Crystal record: Sc4Ti2N (I4/mmm)

Sc4Ti2N was modelled from Sc4Ge2N (I4/mmm) by replacing Ge by Ti.

How was it computed?
r2SCAN: meta-GGA DFT (VASP), gave the structure
HSE06: hybrid DFT (VASP), at the r2SCAN geometry
PBEsol: plane-wave DFT (VASP), relaxed for itself
PBEsol+SOC: plane-wave DFT (VASP), at the r2SCAN geometry

Computing times, on virtual CPUs of a shared Intel Xeon server
Method | k-points | One run
r2SCAN (VASP) | 8×8×8 | not given
r2SCAN (GPAW) | 8×8×8 | 1.9 h on 8 CPUs
PBEsol (VASP) | 8×8×8 | not given
PBEsol+SOC (VASP) | 8×8×8 | not given
MVS (VASP) | 8×8×8 | not given
TPSS (VASP) | 8×8×8 | not given
HSE06 (VASP) | 8×8×8 | not given
One run is the wall time to compute the 7-atom cell from scratch, at fixed geometry with those k-points, plus any analysis of its bands, orbitals and charges, which differs between methods. HSE06 (VASP) takes its exact exchange from every second k-point along each axis.

A machine-learned potential finds that this structure, once disturbed, distorts and gains at least 279 meV per atom. r2SCAN tends to overstate a metal's moments. HSE06 tends to make a metal's bands too wide and its moments too large, so a GGA is often nearer to measurement. The density of states is a broadened average over interpolated bands, and can be 20% or more from the value at the Fermi level itself. Bulk Sc4Ti2N was computed with parallel spins. At its relaxed geometry under PBEsol, one antiparallel start ends within 15 meV per magnetic atom, so the true order is left open. That test may not hold for r2SCAN, which finds much larger moments.

Where are the atoms?
Tetragonal, I4/mmm (No. 139), with a = 4.305 Å, c = 15.736 Å
N 2a (0, 0, 0)
Sc 4c (0, 1/2, 0), 4e (0, 0, 0.1441)
Ti 4e (0, 0, 0.3349)

What does the calculation predict?
Formation energy (eV/atom): r2SCAN gives −0.292, PBEsol gives −0.182
Spin moment per atom (μB): r2SCAN gives 0.88, HSE06 gives 0.94, PBEsol gives 0.45, PBEsol+SOC gives 0.57
Volume per atom (Å³): r2SCAN gives 20.83, PBEsol gives 19.68
Density of states at E_F (states/eV per atom): r2SCAN gives 0.74, HSE06 gives 0.41, PBEsol gives 1.50, PBEsol+SOC gives 1.52

It has no band gap in r2SCAN, and the states at the Fermi level are mainly Sc d and Ti d. It has none in HSE06 either.

What is known of its stability?
At 0 K, the machine-learned potential PET-OMat-S finds it unstable against strain.